Relaxed structures: TiMoS2Te2

In TiMoS2Te2, every Mo atom was replaced by W or Re. Each began in the structure of TiMoS2Te2, and the atoms and the lattice relaxed within its symmetry.

TiMoS2Te2 (P3m1), relaxed in rev-vdW-DF2 (VASP):
{"group": "P3m1", "cell": {"a": 3.418, "c": 13.044}, "sites": [["Mo", "1c", "2/3", "1/3", 0.2403], ["S", "1a", 0, 0, 0.1296], ["S", "1c", "2/3", "1/3", 0.6277], ["Te", "1a", 0, 0, 0.3854], ["Te", "1c", "2/3", "1/3", 0.8847], ["Ti", "1a", 0, 0, 0.7323]]}

TiWS2Te2 (P3m1), relaxed in r2SCAN+D3(BJ) (VASP):
{"group": "P3m1", "cell": {"a": 3.428, "c": 13.076}, "sites": [["S", "1a", 0, 0, 0.1313], ["S", "1c", "2/3", "1/3", 0.6295], ["Te", "1a", 0, 0, 0.384], ["Te", "1c", "2/3", "1/3", 0.8817], ["Ti", "1a", 0, 0, 0.7327], ["W", "1c", "2/3", "1/3", 0.2409]]}

TiWS2Te2 (P3m1), relaxed in rev-vdW-DF2 (VASP):
{"group": "P3m1", "cell": {"a": 3.416, "c": 13.077}, "sites": [["S", "1a", 0, 0, 0.1302], ["S", "1c", "2/3", "1/3", 0.6272], ["Te", "1a", 0, 0, 0.3864], ["Te", "1c", "2/3", "1/3", 0.8836], ["Ti", "1a", 0, 0, 0.7316], ["W", "1c", "2/3", "1/3", 0.2411]]}
